Relaxed structures: WMo2C3

One point defect at a time was put into WMo2C3: W vacancy; N interstitial; H interstitial. The perfect cell has 24 atoms. Its lattice was held, and the atoms relaxed.

A neutral W vacancy in WMo2C3 (P-6m2), 24-atom cell, relaxed in r2SCAN (VASP):
{"group": "P-6m2", "cell": {"a": 5.831, "c": 8.483}, "sites": [["C", "1b", 0, 0, 0.5], ["C", "2g", 0, 0, 0.1605], ["C", "3k", 0.5002, 0.0004, 0.5], ["C", "6n", 0.508, 0.0161, 0.1719], ["Mo", "2h", "1/3", "2/3", 0.3239], ["Mo", "6n", 0.3332, 0.1666, 0.333], ["W", "3j", 0.3441, 0.1721, 0]]}

A neutral W vacancy in WMo2C3 (P-6m2), 24-atom cell, relaxed in PBEsol (Quantum ESPRESSO):
{"group": "P-6m2", "cell": {"a": 5.785, "c": 8.443}, "sites": [["C", "1b", 0, 0, 0.5], ["C", "2g", 0, 0, 0.1622], ["C", "3k", 0.0002, 0.5001, 0.5], ["C", "6n", 0.5079, 0.0157, 0.172], ["Mo", "2h", "1/3", "2/3", 0.3249], ["Mo", "6n", 0.333, 0.1665, 0.3332], ["W", "3j", 0.3428, 0.1714, 0]]}

A neutral N interstitial in WMo2C3 (P-6m2), 24-atom cell, relaxed in r2SCAN (VASP):
{"group": "P3m1", "cell": {"a": 5.831, "c": 8.483}, "sites": [["C", "1a", 0, 0, 0.1018], ["C", "1a", 0, 0, 0.5157], ["C", "1a", 0, 0, 0.8312], ["C", "3d", 0.002, 0.501, 0.5073], ["C", "3d", 0.0044, 0.5022, 0.8341], ["C", "3d", 0.5034, 0.0068, 0.171], ["Mo", "1b", "1/3", "2/3", 0.3375], ["Mo", "1b", "1/3", "2/3", 0.6706], ["Mo", "3d", 0.3324, 0.1662, 0.6716], ["Mo", "3d", 0.3448, 0.1724, 0.349], ["N", "1a", 0, 0, 0.2503], ["W", "1b", "1/3", "2/3", 0.0051], ["W", "3d", 0.3457, 0.1728, 0.9948]]}

A neutral N interstitial in WMo2C3 (P-6m2), 24-atom cell, relaxed in PBEsol (Quantum ESPRESSO):
{"group": "P3m1", "cell": {"a": 5.785, "c": 8.443}, "sites": [["C", "1a", 0, 0, 0.1022], ["C", "1a", 0, 0, 0.5151], ["C", "1a", 0, 0, 0.8313], ["C", "3d", 0.0024, 0.5012, 0.5076], ["C", "3d", 0.0048, 0.5024, 0.8333], ["C", "3d", 0.5033, 0.0066, 0.1716], ["Mo", "1b", "1/3", "2/3", 0.3377], ["Mo", "1b", "1/3", "2/3", 0.6704], ["Mo", "3d", 0.3325, 0.1662, 0.6714], ["Mo", "3d", 0.3451, 0.1726, 0.3491], ["N", "1a", 0, 0, 0.2513], ["W", "1b", "1/3", "2/3", 0.0051], ["W", "3d", 0.3459, 0.1729, 0.9946]]}

A neutral H interstitial in WMo2C3 (P-6m2), 24-atom cell, relaxed in r2SCAN (VASP):
{"group": "P3m1", "cell": {"a": 5.831, "c": 8.483}, "sites": [["C", "1b", "1/3", "2/3", 0.1592], ["C", "1b", "1/3", "2/3", 0.494], ["C", "1b", "1/3", "2/3", 0.8263], ["C", "3d", 0.3323, 0.1662, 0.8263], ["C", "3d", 0.3375, 0.1688, 0.1587], ["C", "3d", 0.3375, 0.1688, 0.4944], ["H", "1a", 0, 0, 0.3237], ["Mo", "1c", "2/3", "1/3", 0.3269], ["Mo", "1c", "2/3", "1/3", 0.66], ["Mo", "3d", 0.1664, 0.3328, 0.6597], ["Mo", "3d", 0.1713, 0.3425, 0.327], ["W", "1c", "2/3", "1/3", 0.9926], ["W", "3d", 0.1664, 0.3329, 0.993]]}

A neutral H interstitial in WMo2C3 (P-6m2), 24-atom cell, relaxed in PBEsol (Quantum ESPRESSO):
{"group": "P3m1", "cell": {"a": 5.785, "c": 8.443}, "sites": [["C", "1b", "1/3", "2/3", 0.1613], ["C", "1b", "1/3", "2/3", 0.4962], ["C", "1b", "1/3", "2/3", 0.8268], ["C", "3d", 0.3325, 0.1662, 0.8269], ["C", "3d", 0.3363, 0.1681, 0.495], ["C", "3d", 0.3376, 0.1688, 0.1604], ["H", "1a", 0, 0, 0.295], ["Mo", "1c", "2/3", "1/3", 0.3281], ["Mo", "1c", "2/3", "1/3", 0.6607], ["Mo", "3d", 0.1663, 0.3327, 0.6608], ["Mo", "3d", 0.1709, 0.3418, 0.3289], ["W", "1c", "2/3", "1/3", 0.9935], ["W", "3d", 0.1666, 0.3332, 0.9943]]}
